Relaxed structures: Ba3SrS4

In Ba3SrS4, one Sr atom in 4 was replaced by Mg, Rb or La. All runs used one cell of 32 atoms, in which the atoms and the lattice relaxed.

Mg substituting for Sr in Ba3SrS4 (Pm-3m), 1 in 4, relaxed in PBE (GPAW):
{"group": "R3m", "cell": {"a": 17.971, "c": 11.114}, "sites": [["Ba", "9b", 0.0855, 0.171, 0.9097], ["Ba", "9b", 0.1651, 0.0826, 0.5804], ["Ba", "18c", 0.0026, 0.2489, 0.2543], ["Mg", "3a", 0, 0, 0.1516], ["S", "3a", 0, 0, 0.7516], ["S", "9b", 0.0902, 0.1805, 0.4331], ["S", "9b", 0.1524, 0.0762, 0.0897], ["S", "9b", 0.1668, 0.3337, 0.0823], ["S", "18c", 0.0005, 0.252, 0.753], ["Sr", "9b", 0.1669, 0.3338, 0.583]]}

Rb substituting for Sr in Ba3SrS4 (Pm-3m), 1 in 4, relaxed in PBE (GPAW):
{"group": "Im-3m", "cell": {"a": 12.789}, "sites": [["Ba", "24h", 0, 0.2498, 0.2498], ["Rb", "2a", 0, 0, 0], ["S", "8c", 0.25, 0.25, 0.25], ["S", "12d", 0, 0.25, 0.5], ["S", "12e", 0, 0, 0.2663], ["Sr", "6b", 0, 0, 0.5]]}

La substituting for Sr in Ba3SrS4 (Pm-3m), 1 in 4, relaxed in PBE (GPAW):
{"group": "Im-3m", "cell": {"a": 12.687}, "sites": [["Ba", "24h", 0, 0.2502, 0.2502], ["La", "2a", 0, 0, 0], ["S", "8c", 0.25, 0.25, 0.25], ["S", "12d", 0, 0.25, 0.5], ["S", "12e", 0, 0, 0.2387], ["Sr", "6b", 0, 0, 0.5]]}
